Relaxed structures: SnSi2C3

One point defect at a time was put into SnSi2C3: C-on-Si antisite (site 2 of 2); Si-on-Sn antisite. The perfect cell has 54 atoms. Its lattice was held, and the atoms relaxed.

A neutral C-on-Si antisite (site 2 of 2) in SnSi2C3 (P3m1), 54-atom cell, relaxed in PBEsol (GPAW):
{"group": "R3m", "cell": {"a": 9.734, "c": 23.989}, "sites": [["C", "3a", 0, 0, 0.3329], ["C", "3a", 0, 0, 0.6666], ["C", "3a", 0, 0, 0.9226], ["C", "3a", 0, 0, 0.9908], ["C", "9b", 0.0989, 0.1977, 0.9], ["C", "9b", 0.1107, 0.2215, 0.5634], ["C", "9b", 0.1109, 0.2219, 0.2297], ["C", "9b", 0.2218, 0.1109, 0.7688], ["C", "9b", 0.2219, 0.111, 0.4353], ["C", "9b", 0.2221, 0.4441, 0.7679], ["C", "18c", 0.0008, 0.3335, 0.3332], ["Si", "3a", 0, 0, 0.254], ["Si", "3a", 0, 0, 0.5878], ["Si", "9b", 0.2219, 0.1109, 0.6919], ["Si", "9b", 0.222, 0.111, 0.3582], ["Si", "9b", 0.2222, 0.1111, 0.0233], ["Si", "18c", 0.0052, 0.3362, 0.5881], ["Sn", "9b", 0.1101, 0.2202, 0.8069], ["Sn", "9b", 0.1108, 0.5554, 0.1387], ["Sn", "9b", 0.111, 0.222, 0.1383]]}

A neutral Si-on-Sn antisite in SnSi2C3 (P3m1), 54-atom cell, relaxed in PBEsol (GPAW):
{"group": "R3m", "cell": {"a": 9.734, "c": 23.989}, "sites": [["C", "3a", 0, 0, 0.3413], ["C", "3a", 0, 0, 0.6747], ["C", "3a", 0, 0, 0.9994], ["C", "9b", 0.1012, 0.2023, 0.8827], ["C", "9b", 0.1103, 0.5552, 0.8802], ["C", "9b", 0.111, 0.2221, 0.5465], ["C", "9b", 0.2221, 0.111, 0.1109], ["C", "9b", 0.2222, 0.4444, 0.111], ["C", "9b", 0.2222, 0.4444, 0.4445], ["C", "18c", 0.0004, 0.3333, 0.3412], ["Si", "3a", 0, 0, 0.9134], ["Si", "9b", 0.1096, 0.2191, 0.8038], ["Si", "9b", 0.111, 0.2219, 0.4695], ["Si", "9b", 0.1111, 0.2222, 0.1361], ["Si", "9b", 0.2213, 0.1106, 0.0306], ["Si", "9b", 0.2222, 0.4444, 0.0321], ["Si", "9b", 0.2222, 0.4444, 0.3655], ["Sn", "3a", 0, 0, 0.2502], ["Sn", "3a", 0, 0, 0.5834], ["Sn", "18c", 0.0001, 0.3301, 0.9167]]}
